Relaxed structures: Na3Sb

Hydrostatic pressure was applied to Na3Sb. The atoms and the lattice relaxed at each pressure.

Na3Sb (P63/mmc), relaxed in HSE06 (VASP):
{"group": "P6_3/mmc", "cell": {"a": 5.32, "c": 9.463}, "sites": [["Na", "2b", 0, 0, 0.25], ["Na", "4f", "1/3", "2/3", 0.5833], ["Sb", "2c", "1/3", "2/3", 0.25]]}

Na3Sb (P63/mmc), relaxed in WC (Quantum ESPRESSO):
{"group": "P6_3/mmc", "cell": {"a": 5.332, "c": 9.487}, "sites": [["Na", "2b", 0, 0, 0.25], ["Na", "4f", "1/3", "2/3", 0.5823], ["Sb", "2c", "1/3", "2/3", 0.25]]}

Na3Sb (P63/mmc), at 2 GPa, relaxed in HSE06 (VASP):
{"group": "P6_3/mmc", "cell": {"a": 5.189, "c": 9.198}, "sites": [["Na", "2b", 0, 0, 0.25], ["Na", "4f", "1/3", "2/3", 0.5841], ["Sb", "2c", "1/3", "2/3", 0.25]]}

Na3Sb (P63/mmc), at 2 GPa, relaxed in PBEsol (VASP):
{"group": "P6_3/mmc", "cell": {"a": 5.168, "c": 9.158}, "sites": [["Na", "2b", 0, 0, 0.25], ["Na", "4f", "1/3", "2/3", 0.5835], ["Sb", "2c", "1/3", "2/3", 0.25]]}

Na3Sb (P63/mmc), at 2 GPa, relaxed in WC (Quantum ESPRESSO):
{"group": "P6_3/mmc", "cell": {"a": 5.191, "c": 9.201}, "sites": [["Na", "2b", 0, 0, 0.25], ["Na", "4f", "1/3", "2/3", 0.5832], ["Sb", "2c", "1/3", "2/3", 0.25]]}

Na3Sb (P63/mmc), at 4 GPa, relaxed in HSE06 (VASP):
{"group": "P6_3/mmc", "cell": {"a": 5.091, "c": 8.997}, "sites": [["Na", "2b", 0, 0, 0.25], ["Na", "4f", "1/3", "2/3", 0.5845], ["Sb", "2c", "1/3", "2/3", 0.25]]}

Na3Sb (P63/mmc), at 4 GPa, relaxed in PBEsol (VASP):
{"group": "P6_3/mmc", "cell": {"a": 5.07, "c": 8.955}, "sites": [["Na", "2b", 0, 0, 0.25], ["Na", "4f", "1/3", "2/3", 0.5842], ["Sb", "2c", "1/3", "2/3", 0.25]]}

Na3Sb (P63/mmc), at 4 GPa, relaxed in WC (Quantum ESPRESSO):
{"group": "P6_3/mmc", "cell": {"a": 5.087, "c": 8.989}, "sites": [["Na", "2b", 0, 0, 0.25], ["Na", "4f", "1/3", "2/3", 0.5839], ["Sb", "2c", "1/3", "2/3", 0.25]]}

Na3Sb (P63/mmc), at 8 GPa, relaxed in HSE06 (VASP):
{"group": "P6_3/mmc", "cell": {"a": 4.949, "c": 8.692}, "sites": [["Na", "2b", 0, 0, 0.25], ["Na", "4f", "1/3", "2/3", 0.5856], ["Sb", "2c", "1/3", "2/3", 0.25]]}

Na3Sb (P63/mmc), at 8 GPa, relaxed in PBEsol (VASP):
{"group": "P6_3/mmc", "cell": {"a": 4.926, "c": 8.65}, "sites": [["Na", "2b", 0, 0, 0.25], ["Na", "4f", "1/3", "2/3", 0.5853], ["Sb", "2c", "1/3", "2/3", 0.25]]}

Na3Sb (P63/mmc), at 8 GPa, relaxed in WC (Quantum ESPRESSO):
{"group": "P6_3/mmc", "cell": {"a": 4.938, "c": 8.678}, "sites": [["Na", "2b", 0, 0, 0.25], ["Na", "4f", "1/3", "2/3", 0.585], ["Sb", "2c", "1/3", "2/3", 0.25]]}
